Relaxed structures: HfFe5

In HfFe5, one Hf atom in 4 was replaced by Sc, Ti or Zr. All runs used one cell of 24 atoms, in which the atoms and the lattice relaxed.

Sc substituting for Hf in HfFe5 (F-43m), 1 in 4, spin-polarized, relaxed in PBEsol:
{"group": "P-43m", "cell": {"a": 6.693}, "sites": [["Fe", "4e", 0.2491, 0.2491, 0.7509], ["Fe", "4e", 0.3757, 0.3757, 0.3757], ["Fe", "12i", 0.1242, 0.1242, 0.3757], ["Hf", "3c", 0, 0.5, 0.5], ["Sc", "1a", 0, 0, 0]]}

Ti substituting for Hf in HfFe5 (F-43m), 1 in 4, spin-polarized, relaxed in PBEsol:
{"group": "P-43m", "cell": {"a": 6.663}, "sites": [["Fe", "4e", 0.2468, 0.2468, 0.7532], ["Fe", "4e", 0.3752, 0.3752, 0.3752], ["Fe", "12i", 0.1228, 0.1228, 0.3732], ["Hf", "3c", 0, 0.5, 0.5], ["Ti", "1a", 0, 0, 0]]}

Zr substituting for Hf in HfFe5 (F-43m), 1 in 4, spin-polarized, relaxed in PBEsol:
{"group": "P-43m", "cell": {"a": 6.703}, "sites": [["Fe", "4e", 0.2512, 0.2512, 0.7488], ["Fe", "4e", 0.3759, 0.3759, 0.3759], ["Fe", "12i", 0.1246, 0.1246, 0.3765], ["Hf", "3c", 0, 0.5, 0.5], ["Zr", "1a", 0, 0, 0]]}
